Relaxed structures: Co2PtNi3

In Co2PtNi3, every Co atom was replaced by Fe or Pd. Each began in the structure of Co2PtNi3, and the atoms and the lattice relaxed within its symmetry.

Co2PtNi3 (R-3m), spin-polarized, relaxed in PBEsol (VASP):
{"group": "R-3m", "cell": {"a": 5.029, "c": 18.521}, "sites": [["Co", "3a", 0, 0, 0], ["Co", "9e", 0, 0.5, 0], ["Ni", "18h", 0.0043, 0.5021, 0.2254], ["Pt", "6c", 0, 0, 0.2218]]}

Pd2PtNi3 (R-3m), spin-polarized, relaxed in r2SCAN (VASP):
{"group": "R-3m", "cell": {"a": 5.321, "c": 19.358}, "sites": [["Ni", "18h", 0.0026, 0.5013, 0.2204], ["Pd", "3a", 0, 0, 0], ["Pd", "9e", 0, 0.5, 0], ["Pt", "6c", 0, 0, 0.2165]]}

Pd2PtNi3 (R-3m), held on the lattice of Co2PtNi3, spin-polarized, relaxed in PBEsol (VASP):
{"group": "R-3m", "cell": {"a": 5.029, "c": 18.521}, "sites": [["Ni", "18h", 0.0092, 0.5046, 0.2208], ["Pd", "3a", 0, 0, 0], ["Pd", "9e", 0, 0.5, 0], ["Pt", "6c", 0, 0, 0.2164]]}
